Relaxed structures: Y2O3

A uniaxial stress strained Y2O3 along [11-20]. Positive strain is tensile. The atoms and the rest of the lattice relaxed, so that the only stress is the imposed one.

Y2O3 (P-3m1), -1% uniaxial strain along [11-20], relaxed in HSE06 (VASP):
{"group": "C2/m", "cell": {"a": 6.363, "b": 3.608, "c": 5.848, "beta": 90.68}, "sites": [["O", "2a", 0, 0, 0], ["O", "4i", 0.1662, 0.5, 0.6466], ["Y", "4i", 0.1631, 0.5, 0.2497]]}

Y2O3 (P-3m1), -1% uniaxial strain along [11-20], relaxed in PBEsol (GPAW):
{"group": "C2/m", "cell": {"a": 6.333, "b": 3.594, "c": 5.782, "beta": 90.58}, "sites": [["O", "2a", 0, 0, 0], ["O", "4i", 0.166, 0.5, 0.6462], ["Y", "4i", 0.1635, 0.5, 0.2489]]}

Y2O3 (P-3m1), -1% uniaxial strain along [11-20], relaxed in r2SCAN (VASP):
{"group": "C2/m", "cell": {"a": 6.381, "b": 3.62, "c": 5.857, "beta": 90.61}, "sites": [["O", "2a", 0, 0, 0], ["O", "4i", 0.1661, 0.5, 0.6467], ["Y", "4i", 0.1634, 0.5, 0.2491]]}

Y2O3 (P-3m1), -2% uniaxial strain along [11-20], relaxed in HSE06 (VASP):
{"group": "C2/m", "cell": {"a": 6.419, "b": 3.571, "c": 5.858, "beta": 91.4}, "sites": [["O", "2a", 0, 0, 0], ["O", "4i", 0.1658, 0.5, 0.6465], ["Y", "4i", 0.1592, 0.5, 0.25]]}

Y2O3 (P-3m1), -2% uniaxial strain along [11-20], relaxed in PBEsol (GPAW):
{"group": "C2/m", "cell": {"a": 6.385, "b": 3.557, "c": 5.794, "beta": 91.21}, "sites": [["O", "2a", 0, 0, 0], ["O", "4i", 0.1654, 0.5, 0.646], ["Y", "4i", 0.1601, 0.5, 0.2492]]}

Y2O3 (P-3m1), -2% uniaxial strain along [11-20], relaxed in r2SCAN (VASP):
{"group": "C2/m", "cell": {"a": 6.432, "b": 3.583, "c": 5.869, "beta": 91.26}, "sites": [["O", "2a", 0, 0, 0], ["O", "4i", 0.1656, 0.5, 0.6465], ["Y", "4i", 0.1599, 0.5, 0.2493]]}

Y2O3 (P-3m1), -3% uniaxial strain along [11-20], relaxed in HSE06 (VASP):
{"group": "C2/m", "cell": {"a": 6.48, "b": 3.535, "c": 5.872, "beta": 92.17}, "sites": [["O", "2a", 0, 0, 0], ["O", "4i", 0.1655, 0.5, 0.6463], ["Y", "4i", 0.1553, 0.5, 0.2505]]}

Y2O3 (P-3m1), -3% uniaxial strain along [11-20], relaxed in PBEsol (GPAW):
{"group": "C2/m", "cell": {"a": 6.44, "b": 3.521, "c": 5.808, "beta": 91.88}, "sites": [["O", "2a", 0, 0, 0], ["O", "4i", 0.165, 0.5, 0.6458], ["Y", "4i", 0.1566, 0.5, 0.2496]]}

Y2O3 (P-3m1), -3% uniaxial strain along [11-20], relaxed in r2SCAN (VASP):
{"group": "C2/m", "cell": {"a": 6.49, "b": 3.547, "c": 5.883, "beta": 91.95}, "sites": [["O", "2a", 0, 0, 0], ["O", "4i", 0.1651, 0.5, 0.6463], ["Y", "4i", 0.1563, 0.5, 0.2497]]}

Y2O3 (P-3m1), -3% uniaxial strain along [11-20], other dimensions held, relaxed in HSE06 (VASP):
{"group": "C2/m", "cell": {"a": 6.312, "b": 3.535, "c": 5.84, "beta": 90.0}, "sites": [["O", "2a", 0, 0, 0], ["O", "4i", 0.1651, 0.5, 0.3544], ["Y", "4i", 0.1632, 0.5, 0.7517]]}

Y2O3 (P-3m1), -3% uniaxial strain along [11-20], other dimensions held, relaxed in PBEsol (GPAW):
{"group": "C2/m", "cell": {"a": 6.287, "b": 3.521, "c": 5.772, "beta": 90.0}, "sites": [["O", "2a", 0, 0, 0], ["O", "4i", 0.1649, 0.5, 0.3549], ["Y", "4i", 0.1634, 0.5, 0.7524]]}

Y2O3 (P-3m1), -3% uniaxial strain along [11-20], other dimensions held, relaxed in r2SCAN (VASP):
{"group": "C2/m", "cell": {"a": 6.333, "b": 3.547, "c": 5.848, "beta": 90.0}, "sites": [["O", "2a", 0, 0, 0], ["O", "4i", 0.165, 0.5, 0.3543], ["Y", "4i", 0.1633, 0.5, 0.7523]]}
